Relaxed structures: GeSe

Biaxial strain was applied to GeSe in the (001) plane. Positive strain is tensile. The atoms and the rest of the lattice relaxed, so that the only stress is the imposed one.

GeSe (Fm-3m), -1.5% biaxial strain in the (001) plane, relaxed in PBEsol (Quantum ESPRESSO):
{"group": "I4/mmm", "cell": {"a": 3.871, "c": 5.564}, "sites": [["Ge", "2a", 0, 0, 0], ["Se", "2b", 0, 0, 0.5]]}

GeSe (Fm-3m), +1.5% biaxial strain in the (001) plane, relaxed in PBEsol (Quantum ESPRESSO):
{"group": "I4/mmm", "cell": {"a": 3.989, "c": 5.553}, "sites": [["Ge", "2a", 0, 0, 0], ["Se", "2b", 0, 0, 0.5]]}

GeSe (Fm-3m), +3% biaxial strain in the (001) plane, relaxed in PBEsol (Quantum ESPRESSO):
{"group": "I4/mmm", "cell": {"a": 4.048, "c": 5.547}, "sites": [["Ge", "2a", 0, 0, 0], ["Se", "2b", 0, 0, 0.5]]}

GeSe (Fm-3m), +3% biaxial strain in the (001) plane, other dimensions held, relaxed in PBEsol (Quantum ESPRESSO):
{"group": "I4/mmm", "cell": {"a": 4.048, "c": 5.558}, "sites": [["Ge", "2a", 0, 0, 0], ["Se", "2b", 0, 0, 0.5]]}
